Relaxed structures: Mg2Pd9In

One point defect at a time was put into Mg2Pd9In: Mg vacancy; Mg-on-Pd antisite (site 3 of 4); In-on-Pd antisite (site 4 of 4). The perfect cell has 24 atoms. Its lattice was held, and the atoms relaxed.

Mg2Pd9In (P4/mmm), relaxed in r2SCAN:
{"group": "P4/mmm", "cell": {"a": 3.959, "c": 11.84}, "sites": [["In", "1a", 0, 0, 0], ["Mg", "2g", 0, 0, 0.3349], ["Pd", "1c", 0.5, 0.5, 0], ["Pd", "2e", 0, 0.5, 0.5], ["Pd", "2h", 0.5, 0.5, 0.3361], ["Pd", "4i", 0, 0.5, 0.1704]]}

A neutral Mg vacancy in Mg2Pd9In (P4/mmm), 24-atom cell, relaxed in r2SCAN:
{"group": "I4mm", "cell": {"a": 5.599, "c": 23.679}, "sites": [["In", "2a", 0, 0, 0.0002], ["In", "2a", 0, 0, 0.5029], ["Mg", "2a", 0, 0, 0.3326], ["Mg", "2a", 0, 0, 0.6678], ["Mg", "2a", 0, 0, 0.829], ["Pd", "4b", 0, 0.5, 0.0016], ["Pd", "4b", 0, 0.5, 0.1679], ["Pd", "4b", 0, 0.5, 0.3306], ["Pd", "8c", 0.2464, 0.2464, 0.2475], ["Pd", "8c", 0.2472, 0.2472, 0.0876], ["Pd", "8c", 0.2499, 0.2499, 0.4149]]}

A neutral Mg vacancy in Mg2Pd9In (P4/mmm), 24-atom cell, relaxed in PBEsol:
{"group": "I4mm", "cell": {"a": 5.56, "c": 23.515}, "sites": [["In", "2a", 0, 0, 0.0002], ["In", "2a", 0, 0, 0.5028], ["Mg", "2a", 0, 0, 0.3325], ["Mg", "2a", 0, 0, 0.6676], ["Mg", "2a", 0, 0, 0.8294], ["Pd", "4b", 0, 0.5, 0.0016], ["Pd", "4b", 0, 0.5, 0.1678], ["Pd", "4b", 0, 0.5, 0.3306], ["Pd", "8c", 0.2461, 0.2461, 0.2473], ["Pd", "8c", 0.2469, 0.2469, 0.0877], ["Pd", "8c", 0.2498, 0.2498, 0.415]]}

A neutral Mg-on-Pd antisite (site 3 of 4) in Mg2Pd9In (P4/mmm), 24-atom cell, relaxed in r2SCAN:
{"group": "I4mm", "cell": {"a": 5.599, "c": 23.679}, "sites": [["In", "4b", 0, 0.5, 0.0004], ["Mg", "2a", 0, 0, 0.1665], ["Mg", "4b", 0, 0.5, 0.1676], ["Mg", "4b", 0, 0.5, 0.3323], ["Pd", "2a", 0, 0, 0.0024], ["Pd", "2a", 0, 0, 0.3316], ["Pd", "2a", 0, 0, 0.4987], ["Pd", "2a", 0, 0, 0.6686], ["Pd", "2a", 0, 0, 0.8311], ["Pd", "8c", 0.2476, 0.2476, 0.2483], ["Pd", "8c", 0.2485, 0.2485, 0.915], ["Pd", "8c", 0.2494, 0.2494, 0.5869]]}

A neutral Mg-on-Pd antisite (site 3 of 4) in Mg2Pd9In (P4/mmm), 24-atom cell, relaxed in PBEsol:
{"group": "I4mm", "cell": {"a": 5.56, "c": 23.515}, "sites": [["In", "4b", 0, 0.5, 0.0003], ["Mg", "2a", 0, 0, 0.1665], ["Mg", "4b", 0, 0.5, 0.1676], ["Mg", "4b", 0, 0.5, 0.3324], ["Pd", "2a", 0, 0, 0.002], ["Pd", "2a", 0, 0, 0.3319], ["Pd", "2a", 0, 0, 0.4986], ["Pd", "2a", 0, 0, 0.6684], ["Pd", "2a", 0, 0, 0.8316], ["Pd", "8c", 0.2482, 0.2482, 0.2488], ["Pd", "8c", 0.2487, 0.2487, 0.915], ["Pd", "8c", 0.2491, 0.2491, 0.5863]]}

A neutral In-on-Pd antisite (site 4 of 4) in Mg2Pd9In (P4/mmm), 24-atom cell, relaxed in r2SCAN:
24
Lattice="-3.959 3.959 0 -3.959 -3.959 0 3.959 0 11.8396" pbc="T T T"
Pd -5.823 -1.979 0.002
Pd -2.095 -1.979 0.002
Pd -5.938 0 2.011
Pd -1.979 0 2.011
Pd -3.959 1.979 2.004
In -3.959 -1.979 2.065
Pd -2.038 -1.979 3.984
Pd -1.921 1.979 3.984
Mg 0 -0.138 4.075
Mg -3.959 0.138 4.075
Pd -1.979 0 5.94
Pd 1.979 0 5.94
Pd 0 1.979 5.936
Pd 0 -1.979 5.973
Pd -1.986 -1.979 7.863
Mg -3.959 0.001 7.861
Mg 0 -0.001 7.861
Pd -1.973 1.979 7.863
Pd 0 -1.979 9.781
Pd -1.979 0 9.804
Pd 1.979 0 9.804
Pd 0 1.979 9.767
In 0 0.134 11.734
In 0 3.825 11.734

A neutral In-on-Pd antisite (site 4 of 4) in Mg2Pd9In (P4/mmm), 24-atom cell, relaxed in PBEsol:
24
Lattice="-3.9315 3.9315 0 -3.9315 -3.9315 0 3.9315 0 11.7577" pbc="T T T"
In -3.932 -1.966 2.047
Pd -5.897 0 1.995
Pd -1.966 0 1.995
Pd -3.932 1.966 1.991
Pd -2.015 -1.966 3.959
Mg 0 -0.126 4.041
Mg -3.932 0.126 4.041
Pd -1.917 1.966 3.959
Pd 0 -1.966 5.934
Pd -1.966 0 5.9
Pd 1.966 0 5.9
Pd 0 1.966 5.895
Pd -1.971 -1.966 7.811
Mg -3.932 0.001 7.808
Mg 0 -0.001 7.808
Pd -1.961 1.966 7.811
Pd 0 -1.966 9.717
Pd -1.966 0 9.736
Pd 1.966 0 9.736
Pd 0 1.966 9.698
In 0 0.127 11.658
In 0 3.805 11.658
Pd -1.861 -1.966 11.756
Pd 1.861 -1.966 11.756
